Relaxed structures: WSSe

In WSSe, one S atom in 12 (site 2 of 4) was replaced by P, Cl or As. All runs used one cell of 36 atoms, in which the atoms and the lattice relaxed.

WSSe (P3m1), relaxed in r2SCAN+D3(BJ) (VASP):
{"group": "P3m1", "cell": {"a": 3.232, "c": 25.486}, "sites": [["S", "1b", "1/3", "2/3", 0.8123], ["S", "1c", "2/3", "1/3", 0.0624], ["S", "1c", "2/3", "1/3", 0.1833], ["S", "1c", "2/3", "1/3", 0.6921], ["Se", "1b", "1/3", "2/3", 0.3065], ["Se", "1b", "1/3", "2/3", 0.4391], ["Se", "1b", "1/3", "2/3", 0.9389], ["Se", "1c", "2/3", "1/3", 0.5654], ["W", "1b", "1/3", "2/3", 0.1228], ["W", "1b", "1/3", "2/3", 0.6321], ["W", "1c", "2/3", "1/3", 0.3728], ["W", "1c", "2/3", "1/3", 0.8722]]}

P substituting for S (site 2 of 4) in WSSe (P3m1), 1 in 12, relaxed in r2SCAN+D3(BJ) (VASP):
{"group": "P31m", "cell": {"a": 5.613, "c": 25.174}, "sites": [["P", "1a", 0, 0, 0.0593], ["S", "1a", 0, 0, 0.1824], ["S", "1a", 0, 0, 0.6935], ["S", "2b", "1/3", "2/3", 0.0609], ["S", "2b", "1/3", "2/3", 0.182], ["S", "2b", "1/3", "2/3", 0.6935], ["S", "3c", 0, 0.6665, 0.8137], ["Se", "1a", 0, 0, 0.5657], ["Se", "2b", "1/3", "2/3", 0.5657], ["Se", "3c", 0, 0.6666, 0.3046], ["Se", "3c", 0, 0.6667, 0.4385], ["Se", "3c", 0, 0.6675, 0.9415], ["W", "1a", 0, 0, 0.3716], ["W", "1a", 0, 0, 0.874], ["W", "2b", "1/3", "2/3", 0.3716], ["W", "2b", "1/3", "2/3", 0.874], ["W", "3c", 0, 0.6667, 0.6331], ["W", "3c", 0, 0.6687, 0.1213]]}

P substituting for S (site 2 of 4) in WSSe (P3m1), 1 in 12, relaxed in rev-vdW-DF2 (VASP):
{"group": "P31m", "cell": {"a": 5.617, "c": 25.178}, "sites": [["P", "1a", 0, 0, 0.9418], ["S", "1a", 0, 0, 0.3056], ["S", "1a", 0, 0, 0.8173], ["S", "2b", "1/3", "2/3", 0.3056], ["S", "2b", "1/3", "2/3", 0.8176], ["S", "2b", "1/3", "2/3", 0.94], ["S", "3c", 0, 0.6665, 0.1867], ["Se", "1a", 0, 0, 0.4349], ["Se", "2b", "1/3", "2/3", 0.4349], ["Se", "3c", 0, 0.6666, 0.6966], ["Se", "3c", 0, 0.6667, 0.5608], ["Se", "3c", 0, 0.6677, 0.0574], ["W", "1a", 0, 0, 0.1258], ["W", "1a", 0, 0, 0.6287], ["W", "2b", "1/3", "2/3", 0.1257], ["W", "2b", "1/3", "2/3", 0.6287], ["W", "3c", 0, 0.6667, 0.3666], ["W", "3c", 0, 0.6684, 0.879]]}

Cl substituting for S (site 2 of 4) in WSSe (P3m1), 1 in 12, spin-polarized, relaxed in r2SCAN+D3(BJ) (VASP):
{"group": "P31m", "cell": {"a": 5.606, "c": 25.511}, "sites": [["Cl", "1a", 0, 0, 0.9403], ["S", "1a", 0, 0, 0.3081], ["S", "1a", 0, 0, 0.8195], ["S", "2b", "1/3", "2/3", 0.3081], ["S", "2b", "1/3", "2/3", 0.8144], ["S", "2b", "1/3", "2/3", 0.9377], ["S", "3c", 0, 0.3335, 0.1881], ["Se", "1a", 0, 0, 0.4345], ["Se", "2b", "1/3", "2/3", 0.4345], ["Se", "3c", 0, 0.333, 0.6931], ["Se", "3c", 0, 0.3334, 0.0617], ["Se", "3c", 0, 0.3335, 0.5607], ["W", "1a", 0, 0, 0.1283], ["W", "1a", 0, 0, 0.6268], ["W", "2b", "1/3", "2/3", 0.1283], ["W", "2b", "1/3", "2/3", 0.6269], ["W", "3c", 0, 0.3333, 0.368], ["W", "3c", 0, 0.3507, 0.8759]]}

Cl substituting for S (site 2 of 4) in WSSe (P3m1), 1 in 12, spin-polarized, relaxed in rev-vdW-DF2 (VASP) (doubtful):
{"group": "P31m", "cell": {"a": 5.605, "c": 25.524}, "sites": [["Cl", "1a", 0, 0, 0.9403], ["S", "1a", 0, 0, 0.3074], ["S", "1a", 0, 0, 0.8189], ["S", "2b", "1/3", "2/3", 0.3074], ["S", "2b", "1/3", "2/3", 0.8137], ["S", "2b", "1/3", "2/3", 0.9388], ["S", "3c", 0, 0.3335, 0.1886], ["Se", "1a", 0, 0, 0.4353], ["Se", "2b", "1/3", "2/3", 0.4353], ["Se", "3c", 0, 0.333, 0.6942], ["Se", "3c", 0, 0.3333, 0.0607], ["Se", "3c", 0, 0.3335, 0.56], ["W", "1a", 0, 0, 0.1282], ["W", "1a", 0, 0, 0.627], ["W", "2b", "1/3", "2/3", 0.1281], ["W", "2b", "1/3", "2/3", 0.6271], ["W", "3c", 0, 0.3334, 0.3679], ["W", "3c", 0, 0.3514, 0.8761]]}

As substituting for S (site 2 of 4) in WSSe (P3m1), 1 in 12, relaxed in r2SCAN+D3(BJ) (VASP):
{"group": "P31m", "cell": {"a": 5.62, "c": 25.242}, "sites": [["As", "1a", 0, 0, 0.9441], ["S", "1a", 0, 0, 0.3072], ["S", "1a", 0, 0, 0.8172], ["S", "2b", "1/3", "2/3", 0.3072], ["S", "2b", "1/3", "2/3", 0.816], ["S", "2b", "1/3", "2/3", 0.9371], ["S", "3c", 0, 0.3332, 0.1872], ["Se", "1a", 0, 0, 0.4346], ["Se", "2b", "1/3", "2/3", 0.4346], ["Se", "3c", 0, 0.3332, 0.6949], ["Se", "3c", 0, 0.3333, 0.0598], ["Se", "3c", 0, 0.3334, 0.5614], ["W", "1a", 0, 0, 0.1269], ["W", "1a", 0, 0, 0.6281], ["W", "2b", "1/3", "2/3", 0.1271], ["W", "2b", "1/3", "2/3", 0.6281], ["W", "3c", 0, 0.3333, 0.3674], ["W", "3c", 0, 0.3351, 0.8767]]}

As substituting for S (site 2 of 4) in WSSe (P3m1), 1 in 12, relaxed in rev-vdW-DF2 (VASP):
{"group": "P31m", "cell": {"a": 5.624, "c": 25.258}, "sites": [["As", "1a", 0, 0, 0.0547], ["S", "1a", 0, 0, 0.1832], ["S", "1a", 0, 0, 0.6936], ["S", "2b", "1/3", "2/3", 0.0622], ["S", "2b", "1/3", "2/3", 0.1845], ["S", "2b", "1/3", "2/3", 0.6936], ["S", "3c", 0, 0.6668, 0.8123], ["Se", "1a", 0, 0, 0.5648], ["Se", "2b", "1/3", "2/3", 0.5648], ["Se", "3c", 0, 0.6666, 0.4393], ["Se", "3c", 0, 0.6668, 0.3041], ["Se", "3c", 0, 0.6668, 0.9412], ["W", "1a", 0, 0, 0.3718], ["W", "1a", 0, 0, 0.8732], ["W", "2b", "1/3", "2/3", 0.3717], ["W", "2b", "1/3", "2/3", 0.8731], ["W", "3c", 0, 0.6648, 0.1232], ["W", "3c", 0, 0.6667, 0.6328]]}
